Monoclinic Cs2LaScCd2S6 from first principles

This crystal was derived from CsLaCdTe3 (Cmcm) by replacing Te by S, then making a 1 + 1 superlattice of La and Sc (001) planes.

Method
r2SCAN: meta-GGA DFT (VASP), gave the structure
HSE06: hybrid DFT (Quantum ESPRESSO), at the r2SCAN geometry
PBEsol: plane-wave DFT (VASP), relaxed for itself

Computing times, on virtual CPUs of a shared Intel Xeon server
Method | k-points | One run
r2SCAN (VASP) | 6×6×2 | not given
PBEsol (VASP) | 6×6×2 | not given
TPSS (VASP) | 6×6×2 | not given
HSE06 (Quantum ESPRESSO) | 3×3×1 | 5.7 min on 12 CPUs
HSE12s (VASP) | 3×3×1 | not given
One run is the wall time to compute the 12-atom cell from scratch, at fixed geometry with those k-points, plus any analysis of its bands, orbitals and charges, which differs between methods.

The formation energy's elemental references include the S8 molecule. Optical values are for the mean permittivity over polarisations, from direct transitions, broadened by 0.1 eV or more, and lack excitons, local fields and phonons. They have a k-mesh of their own (8×8×4), which can leave them a few per cent off. For HSE06 they come from the transitions of r2SCAN, all moved by the difference between the direct gaps, which can jump by a few tenths of an eV where that gap changes its k-point or its bands. The onset of absorption is not the band gap. In tests on known crystals, it was typically 23% too low in PBEsol and 8% too low in r2SCAN, but 9% too high with the hybrid HSE06. In tests on transparent crystals, the index at 589 nm was typically 11% too high in PBEsol and 6% too high in r2SCAN, and 3 or 4% off with the hybrid HSE06.

Structure
data_Cs2LaScCd2S6
_symmetry_space_group_name_H-M 'C2/m'
_symmetry_Int_Tables_number 12
_cell_length_a 15.558
_cell_length_b 4.156
_cell_length_c 10.82
_cell_angle_alpha 90
_cell_angle_beta 90.9
_cell_angle_gamma 90
loop_
_atom_site_label
_atom_site_fract_x
_atom_site_fract_y
_atom_site_fract_z
Cd1 0.5441 0 0.2436
S1 0.053 0 0.7655
S2 0.3778 0 0.5533
S3 0.6091 0 0.0374
Cs1 0.2616 0 0.241
Sc1 0 0 0
La1 0 0 0.5

La has 6 S at 2.88 to 2.98 Å; Sc has 6 S at 2.68 to 2.71 Å.

Properties
Property | r2SCAN | HSE06 | PBEsol
Band gap (eV) | 2.62 | 3.35 | 2.22
Formation energy (eV/atom) | −1.632 | n/a | −1.412
Volume per atom (Å³) | 29.15 | n/a | 27.82
Onset of strong absorption (10 per μm), in eV | 3.17 | 3.86 | 2.77
Reflectance at 589 nm (%) | 17.4 | 15.0 | 21.7
Refractive index at 589 nm | 2.43 | 2.26 | 2.74

In r2SCAN the gap is indirect; the valence edge is mainly S p; the conduction edge is mainly Sc d.

Stability
At 0 K, the machine-learned potential PET-OMat-S finds no imaginary vibration in a supercell of 24 atoms.